Cd5PbS6 (C2/m)

Cd5PbS6 was built from PbS (R3m) by replacing 83.3% of the Pb by Cd in an ordered pattern.

Structure relaxed by HSE06 in a DFT program. Relaxed separately: r2SCAN, the machine-learned potential PET-OMat-S and PBEsol.

Computing times, on virtual CPUs of a shared AMD EPYC server
Method | k-points | One run
HSE06 | 3×3×3 | 52 s on 2 CPUs
PBEsol | 4×4×4 | 37 s on 1 CPU
r2SCAN | 4×4×4 | 59 s on 1 CPU
DD-RSH-CAM | 2×2×2 | 52 s on 1 CPU
PET-OMat-S | n/a | under 1 s on 1 CPU
One run is the wall time to compute the 12-atom cell from scratch, at fixed geometry with those k-points, plus any analysis of its bands, orbitals and charges, which differs between methods. One run of DD-RSH-CAM leaves out the run for its permittivity. Semilocal runs correct the energies, forces and stresses of HSE06 for a coarse k-mesh, and a single run's time leaves them out.

Spin-orbit coupling is left out of the properties listed below, though the crystal holds Pb. The formation energy's elemental references include the S8 molecule.

data_Cd5PbS6
_symmetry_space_group_name_H-M 'C2/m'
_symmetry_Int_Tables_number 12
_cell_length_a 6.778
_cell_length_b 11.769
_cell_length_c 6.775
_cell_angle_alpha 90
_cell_angle_beta 109.22
_cell_angle_gamma 90
loop_
_atom_site_label
_atom_site_fract_x
_atom_site_fract_y
_atom_site_fract_z
S1 0.7586 0 0.2344
S2 0.2364 0.175 0.2462
Cd1 0 0 0
Cd2 0 0.3345 0
Cd3 0 0.1685 0.5
Pb1 0 0.5 0.5

Cd has 6 S at 2.63 to 2.82 Å; Pb has 6 S at 2.89 to 2.90 Å.

At 0 K, PBEsol finds no imaginary vibration at the zone centre. Its HSE06 energy of mixing from PbS and CdS in the Fm-3m structure is +5 meV/atom.

Property | HSE06 | r2SCAN | PET-OMat-S | PBEsol
Band gap (eV) | 1.23 | 0.84 | n/a | 0.32
Formation energy (eV/atom) | −0.634 | −0.733 | −0.510 | −0.564
Volume per atom (Å³) | 21.27 | 21.27 | 21.89 | 20.57
Bulk modulus (GPa) | 74 | 76 | 61 | 78
Harmonic-mean electron mass (m_e) | n/a | 0.268 | n/a | 0.239
Harmonic-mean hole mass (m_e) | n/a | 0.57 | n/a | 0.45
Shear modulus (GPa) | 33 | 34 | 29 | 34
Debye temperature from elasticity (K) | 276 | 280 | 261 | 279

In HSE06 the gap is indirect.